Relaxed structures: WN

Biaxial strain was applied to WN in the (11-20) plane. Positive strain is tensile. The atoms and the rest of the lattice relaxed, so that the only stress is the imposed one.

WN (P-6m2), -0.5% biaxial strain in the (11-20) plane, relaxed in PBEsol (VASP):
{"group": "Amm2", "cell": {"a": 2.864, "b": 2.858, "c": 4.907}, "sites": [["N", "2a", 0, 0, 0.6664], ["W", "2b", 0.5, 0, 0.0003]]}

WN (P-6m2), -1% biaxial strain in the (11-20) plane, relaxed in PBEsol (VASP):
{"group": "Amm2", "cell": {"a": 2.849, "b": 2.869, "c": 4.882}, "sites": [["N", "2a", 0, 0, 0.6661], ["W", "2b", 0.5, 0, 0.0006]]}

WN (P-6m2), -1.5% biaxial strain in the (11-20) plane, relaxed in PBEsol (VASP):
{"group": "Amm2", "cell": {"a": 2.835, "b": 2.88, "c": 4.857}, "sites": [["N", "2a", 0, 0, 0.6658], ["W", "2b", 0.5, 0, 0.0009]]}

WN (P-6m2), -1.5% biaxial strain in the (11-20) plane, other dimensions held, relaxed in PBEsol (VASP):
{"group": "Amm2", "cell": {"a": 2.835, "b": 2.847, "c": 4.857}, "sites": [["N", "2a", 0, 0, 0.6661], ["W", "2b", 0.5, 0, 0.0006]]}
